Crystal record: Mg2ZrTiPt4Bi4 (I-4)

This crystal was built from MgZrNi2Bi2 (I-42d) by replacing 50% of the Zr by Ti in an ordered pattern, then replacing Ni by Pt.

The geometry is from r2SCAN (VASP, 450 eV cutoff) under symmetry constraints. Values from PBEsol (VASP) and the machine-learned potential SevenNet-l3i5 follow a separate relaxation.

Computing times, on virtual CPUs of a shared Intel Xeon server
Method | k-points | One run
r2SCAN (VASP) | 6×6×6 | not given
r2SCAN (GPAW) | 6×6×6 | 40 min on 8 CPUs
PBEsol (VASP) | 6×6×6 | not given
SCAN (VASP) | 6×6×6 | not given
SevenNet-l3i5 | n/a | under 1 s on 1 CPU
One run is the wall time to compute the 12-atom cell from scratch, at fixed geometry with those k-points, plus any analysis of its bands, orbitals and charges, which differs between methods.

Method | Formation energy (eV/atom) | Volume per atom (Å³) | Bulk modulus (GPa)
r2SCAN | −0.705 | 22.33 | n/a
PBEsol | −0.618 | 22.00 | n/a
SevenNet-l3i5 | −0.633 | 22.94 | 95

It has no band gap in r2SCAN.

At 0 K, SevenNet-l3i5 finds no imaginary vibration at the zone centre.

Tetragonal, I-4 (No. 82), with a = 6.440 Å, c = 12.920 Å
Mg 2c (0, 1/2, 1/4), 2a (0, 0, 0)
Pt 8g (0.255, 0.230, 0.3728)
Ti 2d (1/2, 0, 1/4)
Zr 2b (0, 0, 1/2)
Bi 4f (0, 1/2, 0.0077), 4e (0, 0, 0.2434)